ZrTi2V2N5 (I4/mmm)

The starting structure is that of TiN (Fm-3m), with 2/5 of the Ti replaced by V and 1/5 of the Ti replaced by Zr in one ordered arrangement.

We optimised the atoms and lattice with plane-wave r2SCAN in our DFT code, keeping the symmetry. We then ran the hybrid HSE06 (our DFT code) on the result.

Computing times, on virtual CPUs of a shared AMD EPYC server
Method | k-points | One run
r2SCAN (our DFT code) | 10×10×10 | 65 s on 1 CPU
r2SCAN (VASP) | 10×10×10 | not given
r2SCAN+rVV10 (our DFT code) | 10×10×10 | 47 s on 1 CPU
HSE06 (our DFT code) | 10×10×10 | 85 s on 12 CPUs
One run is the wall time to compute the 10-atom cell from scratch, at fixed geometry with those k-points, plus any analysis of its bands, orbitals and charges, which differs between methods.

HSE06 tends to make a metal's bands too wide and its moments too large, so a GGA is often nearer to measurement. The density of states is a broadened average over interpolated bands, and can be 20% or more from the value at the Fermi level itself.

Property | Method and value
Formation energy (eV/atom) | r2SCAN gives −1.567
Volume per atom (Å³) | r2SCAN gives 9.79
Density of states at E_F (states/eV per atom) | r2SCAN gives 0.56, HSE06 gives 0.43

It has no band gap in r2SCAN, and the states at the Fermi level are mainly V d. It has none in HSE06 either. PBEsol+DMFT in the program w2dynamics has no result, as its moments came out too far above those with which the cell was relaxed.

At 0 K, PBEsol in our DFT code finds no imaginary vibration at the zone centre, though the machine-learned potential PET-OMat-S finds it unstable, with imaginary vibration in a supercell of 40 atoms (down to 109i cm⁻¹).

The crystal is tetragonal (I4/mmm). Its primitive cell in JSON:
{"lattice_angstrom": [[0.0, -3.0234, 0.0], [-3.0234, 0.0, 0.0], [1.5117, -1.5117, -10.705]], "species": ["N", "N", "N", "N", "N", "Ti", "Ti", "V", "V", "Zr"], "fractional": [[0.6036, 0.3964, 0.7928], [0.0, 0.0, 0.0], [0.3964, 0.6036, 0.2072], [0.7985, 0.2015, 0.4029], [0.2015, 0.7985, 0.5971], [0.6986, 0.3014, 0.6028], [0.3014, 0.6986, 0.3972], [0.1063, 0.8937, 0.7874], [0.8937, 0.1063, 0.2126], [0.5, 0.5, 0.0]]}